Relaxed structures: Ti4TaCu3

In Ti4TaCu3, every Cu atom was replaced by Co, Rh or Ag. Each began in the structure of Ti4TaCu3, and the atoms and the lattice relaxed within its symmetry.

Ti4TaCu3 (P4/mmm), relaxed in r2SCAN (our DFT code):
{"group": "P4/mmm", "cell": {"a": 2.825, "c": 15.105}, "sites": [["Cu", "1d", 0.5, 0.5, 0.5], ["Cu", "2h", 0.5, 0.5, 0.2638], ["Ta", "1c", 0.5, 0.5, 0], ["Ti", "2g", 0, 0, 0.1435], ["Ti", "2g", 0, 0, 0.3819]]}

Ti4TaCu3 (P4/mmm), relaxed in PBEsol (our DFT code):
{"group": "P4/mmm", "cell": {"a": 2.763, "c": 15.361}, "sites": [["Cu", "1d", 0.5, 0.5, 0.5], ["Cu", "2h", 0.5, 0.5, 0.2627], ["Ta", "1c", 0.5, 0.5, 0], ["Ti", "2g", 0, 0, 0.1432], ["Ti", "2g", 0, 0, 0.3814]]}

Ti4TaCu3 (P4/mmm), relaxed in AM05 (VASP):
{"group": "P4/mmm", "cell": {"a": 2.76, "c": 15.398}, "sites": [["Cu", "1d", 0.5, 0.5, 0.5], ["Cu", "2h", 0.5, 0.5, 0.2624], ["Ta", "1c", 0.5, 0.5, 0], ["Ti", "2g", 0, 0, 0.1426], ["Ti", "2g", 0, 0, 0.3813]]}

Ti4TaCu3 (P4/mmm), relaxed in SG4 (VASP):
{"group": "P4/mmm", "cell": {"a": 2.78, "c": 15.286}, "sites": [["Cu", "1d", 0.5, 0.5, 0.5], ["Cu", "2h", 0.5, 0.5, 0.2627], ["Ta", "1c", 0.5, 0.5, 0], ["Ti", "2g", 0, 0, 0.1429], ["Ti", "2g", 0, 0, 0.3814]]}

Ti4TaCu3 (P4/mmm), relaxed in r2SCAN+rVV10 (our DFT code):
{"group": "P4/mmm", "cell": {"a": 2.812, "c": 15.089}, "sites": [["Cu", "1d", 0.5, 0.5, 0.5], ["Cu", "2h", 0.5, 0.5, 0.2638], ["Ta", "1c", 0.5, 0.5, 0], ["Ti", "2g", 0, 0, 0.1437], ["Ti", "2g", 0, 0, 0.3819]]}

Ti4TaCu3 (P4/mmm), relaxed in HSE06 (our DFT code) (doubtful: it relaxed to a cell whose proportions differ from the given one's by over 8%):
{"group": "P4/mmm", "cell": {"a": 2.944, "c": 14.144}, "sites": [["Cu", "1d", 0.5, 0.5, 0.5], ["Cu", "2h", 0.5, 0.5, 0.2686], ["Ta", "1c", 0.5, 0.5, 0], ["Ti", "2g", 0, 0, 0.1429], ["Ti", "2g", 0, 0, 0.3839]]}

Ti4TaCo3 (P4/mmm), relaxed in SG4 (VASP):
{"group": "P4/mmm", "cell": {"a": 2.979, "c": 12.399}, "sites": [["Co", "1d", 0.5, 0.5, 0.5], ["Co", "2h", 0.5, 0.5, 0.2714], ["Ta", "1c", 0.5, 0.5, 0], ["Ti", "2g", 0, 0, 0.1525], ["Ti", "2g", 0, 0, 0.3849]]}

Ti4TaRh3 (P4/mmm), unstable to distortion according to a learned potential, relaxed in PBEsol (our DFT code):
{"group": "P4/mmm", "cell": {"a": 3.11, "c": 12.436}, "sites": [["Rh", "1d", 0.5, 0.5, 0.5], ["Rh", "2h", 0.5, 0.5, 0.2616], ["Ta", "1c", 0.5, 0.5, 0], ["Ti", "2g", 0, 0, 0.1351], ["Ti", "2g", 0, 0, 0.3793]]}

Ti4TaRh3 (P4/mmm), unstable to distortion according to a learned potential, relaxed in SG4 (VASP):
{"group": "P4/mmm", "cell": {"a": 3.11, "c": 12.471}, "sites": [["Rh", "1d", 0.5, 0.5, 0.5], ["Rh", "2h", 0.5, 0.5, 0.2619], ["Ta", "1c", 0.5, 0.5, 0], ["Ti", "2g", 0, 0, 0.1359], ["Ti", "2g", 0, 0, 0.3796]]}

Ti4TaRh3 (P4/mmm), unstable to distortion according to a learned potential, relaxed in r2SCAN+rVV10 (our DFT code):
{"group": "P4/mmm", "cell": {"a": 3.115, "c": 12.559}, "sites": [["Rh", "1d", 0.5, 0.5, 0.5], ["Rh", "2h", 0.5, 0.5, 0.2627], ["Ta", "1c", 0.5, 0.5, 0], ["Ti", "2g", 0, 0, 0.1366], ["Ti", "2g", 0, 0, 0.3797]]}

Ti4TaAg3 (P4/mmm), relaxed in PBEsol (our DFT code):
{"group": "P4/mmm", "cell": {"a": 2.822, "c": 16.687}, "sites": [["Ag", "1d", 0.5, 0.5, 0.5], ["Ag", "2h", 0.5, 0.5, 0.2527], ["Ta", "1c", 0.5, 0.5, 0], ["Ti", "2g", 0, 0, 0.1267], ["Ti", "2g", 0, 0, 0.3764]]}

Ti4TaAg3 (P4/mmm), relaxed in AM05 (VASP):
{"group": "P4/mmm", "cell": {"a": 2.818, "c": 16.712}, "sites": [["Ag", "1d", 0.5, 0.5, 0.5], ["Ag", "2h", 0.5, 0.5, 0.2527], ["Ta", "1c", 0.5, 0.5, 0], ["Ti", "2g", 0, 0, 0.1266], ["Ti", "2g", 0, 0, 0.3764]]}

Ti4TaAg3 (P4/mmm), relaxed in SG4 (VASP):
{"group": "P4/mmm", "cell": {"a": 2.827, "c": 16.684}, "sites": [["Ag", "1d", 0.5, 0.5, 0.5], ["Ag", "2h", 0.5, 0.5, 0.2527], ["Ta", "1c", 0.5, 0.5, 0], ["Ti", "2g", 0, 0, 0.1267], ["Ti", "2g", 0, 0, 0.3764]]}

Ti4TaAg3 (P4/mmm), relaxed in r2SCAN+rVV10 (our DFT code):
{"group": "P4/mmm", "cell": {"a": 2.845, "c": 16.726}, "sites": [["Ag", "1d", 0.5, 0.5, 0.5], ["Ag", "2h", 0.5, 0.5, 0.2525], ["Ta", "1c", 0.5, 0.5, 0], ["Ti", "2g", 0, 0, 0.1261], ["Ti", "2g", 0, 0, 0.3763]]}

Ti4TaAg3 (P4/mmm), relaxed in HSE06 (our DFT code):
{"group": "P4/mmm", "cell": {"a": 2.88, "c": 16.674}, "sites": [["Ag", "1d", 0.5, 0.5, 0.5], ["Ag", "2h", 0.5, 0.5, 0.2518], ["Ta", "1c", 0.5, 0.5, 0], ["Ti", "2g", 0, 0, 0.1234], ["Ti", "2g", 0, 0, 0.3762]]}

Ti4TaRh3 (P4/mmm), held on the lattice of Ti4TaCu3, relaxed in r2SCAN (our DFT code):
{"group": "P4/mmm", "cell": {"a": 2.825, "c": 15.11}, "sites": [["Rh", "1d", 0.5, 0.5, 0.5], ["Rh", "2h", 0.5, 0.5, 0.2651], ["Ta", "1c", 0.5, 0.5, 0], ["Ti", "2g", 0, 0, 0.1451], ["Ti", "2g", 0, 0, 0.3813]]}

Ti4TaRh3 (P4/mmm), held on the lattice of Ti4TaCu3, relaxed in PBEsol (our DFT code):
{"group": "P4/mmm", "cell": {"a": 2.762, "c": 15.367}, "sites": [["Rh", "1d", 0.5, 0.5, 0.5], ["Rh", "2h", 0.5, 0.5, 0.2648], ["Ta", "1c", 0.5, 0.5, 0], ["Ti", "2g", 0, 0, 0.1452], ["Ti", "2g", 0, 0, 0.3813]]}

Ti4TaRh3 (P4/mmm), held on the lattice of Ti4TaCu3, relaxed in SG4 (VASP):
{"group": "P4/mmm", "cell": {"a": 2.78, "c": 15.285}, "sites": [["Rh", "1d", 0.5, 0.5, 0.5], ["Rh", "2h", 0.5, 0.5, 0.2647], ["Ta", "1c", 0.5, 0.5, 0], ["Ti", "2g", 0, 0, 0.1451], ["Ti", "2g", 0, 0, 0.3813]]}

Ti4TaRh3 (P4/mmm), held on the lattice of Ti4TaCu3, relaxed in r2SCAN+rVV10 (our DFT code):
{"group": "P4/mmm", "cell": {"a": 2.812, "c": 15.09}, "sites": [["Rh", "1d", 0.5, 0.5, 0.5], ["Rh", "2h", 0.5, 0.5, 0.265], ["Ta", "1c", 0.5, 0.5, 0], ["Ti", "2g", 0, 0, 0.1451], ["Ti", "2g", 0, 0, 0.3813]]}
